Relaxed structures: CdPO3

In a sheet of CdPO3, a fraction x of the P atoms was replaced by As. Every composition used one cell of 10 atoms with 2 of these sites, and the atoms and the in-plane lattice relaxed.

A sheet of CdPO3, relaxed in PBEsol (GPAW):
10
Lattice="5.2934 0 0 -2.6467 4.5842 0 0 0 15.9212" pbc="T T F"
O 3.77 0 6.559
O 0.761 1.319 6.559
O -1.885 3.265 6.559
P 0 0 6.912
Cd 2.647 1.528 7.961
Cd 0 3.056 7.961
P 0 0 9.009
O 1.523 0 9.362
O -0.761 1.319 9.362
O 1.885 3.265 9.362

A sheet of Cd2AsPO6, relaxed in PBEsol (GPAW):
10
Lattice="5.3713 0 0 -2.6857 4.6517 0 0 0 15.8433" pbc="T T F"
O 3.67 0 6.485
O 0.851 1.473 6.485
O -1.835 3.178 6.485
As 0 0 6.848
Cd 2.686 1.551 7.906
Cd 0 3.101 7.906
P 0 0 9.052
O 1.526 0 9.35
O -0.763 1.322 9.35
O 1.923 3.33 9.35

A sheet of CdAsO3, relaxed in PBEsol (GPAW):
10
Lattice="5.4308 0 0 -2.7154 4.7032 0 0 0 15.8841" pbc="T T F"
O 3.725 0 6.486
O 0.853 1.477 6.486
O -1.862 3.226 6.486
As 0 0 6.79
Cd 2.715 1.568 7.942
Cd 0 3.135 7.942
As 0 0 9.094
O 1.706 0 9.398
O -0.853 1.477 9.398
O 1.862 3.226 9.398
